Trigonal PbZrN2 from first principles

PbZrN2 was modelled from PbTiN2 (P3m1; itself made from InN by substitution) by replacing Ti by Zr.

Our DFT code relaxed the cell in PBE+D3(BJ), with our DFT code's soft PAW datasets, plane waves to 420 eV, Gaussian smearing of 0.02 eV. That geometry also served for the hybrid HSE06 (VASP). A copy was also relaxed with the machine-learned potential PET-MAD-S 1.6+D3(BJ).

Computing times, on virtual CPUs of a shared Intel Xeon (Granite Rapids) server
Method | k-points | One run
PBE+D3(BJ) (our DFT code) | 11×11×4 | 31 s on 1 CPU
HSE06 (VASP) | 6×6×2 | not given
PET-MAD-S 1.6+D3(BJ) | n/a | under 1 s on 1 CPU
One run is the wall time to compute the 4-atom cell from scratch, at fixed geometry with those k-points, plus any analysis of its bands, orbitals and charges, which differs between methods.

A machine-learned potential finds that this structure, once disturbed, distorts and gains at least 31 meV per atom. Spin-orbit coupling is left out of the properties listed below, though the crystal holds Pb.

The crystal is trigonal (P3m1). Its primitive cell in POSCAR format:
PbZrN2
1.0
3.519 0 0
-1.7595 3.0475 0
0 0 7.295
N Zr Pb
2 1 1
Direct
0 0 0.8066
0.6667 0.3333 0.4592
0 0 0.5261
0.6667 0.3333 0.9682

Zr has 4 N at 2.05 to 2.09 Å; Pb has 3 N at 2.35 Å.

At 0 K, PBE+D3(BJ) finds it unstable against strain.

Property | Method and value
Band gap (eV) | PBE+D3(BJ) gives 0.90, HSE06 gives 1.60
Formation energy (eV/atom) | PBE+D3(BJ) gives −0.558, PET-MAD-S 1.6+D3(BJ) gives −0.748
Volume per atom (Å³) | PBE+D3(BJ) gives 19.56, PET-MAD-S 1.6+D3(BJ) gives 19.51
Harmonic-mean electron mass (m_e) | PBE+D3(BJ) gives 0.384
Harmonic-mean hole mass (m_e) | PBE+D3(BJ) gives 0.72
Highest TO phonon at Γ (cm⁻¹) | PBE+D3(BJ) gives 698, PET-MAD-S 1.6+D3(BJ) gives 707

In PBE+D3(BJ) the gap is indirect; the valence edge is mainly N p; the conduction edge is mainly Zr d.